Relaxed structures: Cs2SICl3Br2

In Cs2SICl3Br2, every Cs atom was replaced by Na, K or Rb. Each began in the structure of Cs2SICl3Br2, and the atoms and the lattice relaxed within its symmetry.

Cs2SICl3Br2 (Fmm2), relaxed in LDA (CP2K):
{"group": "Fmm2", "cell": {"a": 10.46, "b": 10.553, "c": 9.846}, "sites": [["Br", "8d", 0.2391, 0, 0.0041], ["Cl", "4a", 0, 0, 0.2399], ["Cl", "8c", 0, 0.2194, 0.0047], ["Cs", "8b", 0.25, 0.25, 0.2551], ["I", "4a", 0, 0, 0.7294], ["S", "4a", 0, 0, 0.0028]]}

Na2SICl3Br2 (Fmm2), unstable to distortion according to a learned potential, relaxed in PBEsol (our DFT code):
{"group": "Fmm2", "cell": {"a": 9.54, "b": 9.927, "c": 10.898}, "sites": [["Br", "8d", 0.2407, 0, 0.4815], ["Cl", "4a", 0, 0, 0.2008], ["Cl", "8c", 0, 0.2329, 0.9797], ["I", "4a", 0, 0, 0.7389], ["Na", "8b", 0.25, 0.25, 0.3277], ["S", "4a", 0, 0, 0.9824]]}

Na2SICl3Br2 (Fmm2), unstable to distortion according to a learned potential, relaxed in LDA (CP2K) (doubtful: it relaxed to a cell whose proportions differ from the given one's by over 8%):
{"group": "Fmm2", "cell": {"a": 9.293, "b": 9.735, "c": 10.442}, "sites": [["Br", "8c", 0, 0.2463, 0.5115], ["Cl", "4a", 0, 0, 0.7835], ["Cl", "8d", 0.2463, 0, 0.0182], ["I", "4a", 0, 0, 0.2651], ["Na", "8b", 0.25, 0.25, 0.1905], ["S", "4a", 0, 0, 0.0112]]}

K2SICl3Br2 (Fmm2), unstable to distortion according to a learned potential, relaxed in PBEsol (our DFT code):
{"group": "Fmm2", "cell": {"a": 10.017, "b": 10.269, "c": 10.124}, "sites": [["Br", "8c", 0, 0.2418, 0.003], ["Cl", "4a", 0, 0, 0.2373], ["Cl", "8d", 0.2306, 0, 0.0036], ["I", "4a", 0, 0, 0.7427], ["K", "8b", 0.25, 0.25, 0.2521], ["S", "4a", 0, 0, 0.0026]]}

K2SICl3Br2 (Fmm2), unstable to distortion according to a learned potential, relaxed in LDA (CP2K):
{"group": "Fmm2", "cell": {"a": 9.657, "b": 10.057, "c": 9.997}, "sites": [["Br", "8c", 0, 0.247, 0.0014], ["Cl", "4a", 0, 0, 0.2408], ["Cl", "8d", 0.2378, 0, 0.0029], ["I", "4a", 0, 0, 0.7405], ["K", "8b", 0.25, 0.25, 0.2533], ["S", "4a", 0, 0, 0.0035]]}

Rb2SICl3Br2 (Fmm2), relaxed in PBEsol (our DFT code):
{"group": "Fmm2", "cell": {"a": 10.358, "b": 10.426, "c": 10.103}, "sites": [["Br", "8c", 0, 0.2387, 0.9964], ["Cl", "4a", 0, 0, 0.7637], ["Cl", "8d", 0.2237, 0, 0.9963], ["I", "4a", 0, 0, 0.2601], ["Rb", "8b", 0.25, 0.25, 0.2465], ["S", "4a", 0, 0, 0.9978]]}

Rb2SICl3Br2 (Fmm2), relaxed in LDA (CP2K):
{"group": "Fmm2", "cell": {"a": 10.043, "b": 10.22, "c": 9.891}, "sites": [["Br", "8c", 0, 0.2438, 0.9977], ["Cl", "4a", 0, 0, 0.7584], ["Cl", "8d", 0.2298, 0, 0.996], ["I", "4a", 0, 0, 0.265], ["Rb", "8b", 0.25, 0.25, 0.2462], ["S", "4a", 0, 0, 0.9968]]}

Rb2SICl3Br2 (Fmm2), held on the lattice of Cs2SICl3Br2, relaxed in r2SCAN (our DFT code):
{"group": "Fmm2", "cell": {"a": 10.834, "b": 10.98, "c": 10.424}, "sites": [["Br", "8d", 0.2325, 0, 0.0039], ["Cl", "4a", 0, 0, 0.2323], ["Cl", "8c", 0, 0.2138, 0.0048], ["I", "4a", 0, 0, 0.7446], ["Rb", "8b", 0.25, 0.25, 0.2514], ["S", "4a", 0, 0, 0.0028]]}

Rb2SICl3Br2 (Fmm2), held on the lattice of Cs2SICl3Br2, relaxed in PBEsol (our DFT code):
{"group": "Fmm2", "cell": {"a": 10.641, "b": 10.825, "c": 10.175}, "sites": [["Br", "8d", 0.2344, 0, 0.0045], ["Cl", "4a", 0, 0, 0.2338], ["Cl", "8c", 0, 0.2147, 0.0045], ["I", "4a", 0, 0, 0.7401], ["Rb", "8b", 0.25, 0.25, 0.2527], ["S", "4a", 0, 0, 0.0028]]}

Rb2SICl3Br2 (Fmm2), held on the lattice of Cs2SICl3Br2, relaxed in LDA (CP2K):
{"group": "Fmm2", "cell": {"a": 10.454, "b": 10.551, "c": 9.852}, "sites": [["Br", "8d", 0.2394, 0, 0.0035], ["Cl", "4a", 0, 0, 0.2405], ["Cl", "8c", 0, 0.2198, 0.0052], ["I", "4a", 0, 0, 0.7309], ["Rb", "8b", 0.25, 0.25, 0.2539], ["S", "4a", 0, 0, 0.0033]]}
